HgInSSe (P-6m2)

This crystal was derived from AuInSSe (P3m1; itself made from CdSe by substitution) by replacing Au by Hg.

Method
Structure relaxed by PBE+D3(BJ) in the program VASP.

Computing times, on virtual CPUs of a shared server
Method | k-points | One run
PBE+D3(BJ) (VASP) | 10×10×5 | 1.7 min on 1 CPU
r2SCAN+D3(BJ) (VASP) | 10×10×5 | 2.7 min on 1 CPU
One run is the wall time to compute the 4-atom cell from scratch, at fixed geometry with those k-points, plus any analysis of its bands, orbitals and charges, which differs between methods.

The cell's proportions changed by 36% as it relaxed. A machine-learned potential finds that this structure, once disturbed, distorts and gains at least 98 meV per atom. The density of states is a broadened average over interpolated bands, and can be 20% or more from the value at the Fermi level itself. The formation energy's elemental references include the S8 molecule. The Fermi velocity is from interpolated bands, which at times puts it 10 to 20% too low.

Properties
Property | PBE+D3(BJ)
Formation energy (eV/atom) | −0.244
Volume per atom (Å³) | 27.26
Density of states at E_F (states/eV per atom) | 0.27
Mean Fermi velocity (10⁵ m/s) | 7.6

It has no band gap in PBE+D3(BJ).

Structure
data_HgInSSe
_symmetry_space_group_name_H-M 'P-6m2'
_symmetry_Int_Tables_number 187
_cell_length_a 4.679
_cell_length_b 4.679
_cell_length_c 5.752
_cell_angle_alpha 90
_cell_angle_beta 90
_cell_angle_gamma 120
loop_
_atom_site_label
_atom_site_fract_x
_atom_site_fract_y
_atom_site_fract_z
S1 0.6667 0.3333 0
Se1 0 0 0.5
In1 0 0 0
Hg1 0.6667 0.3333 0.5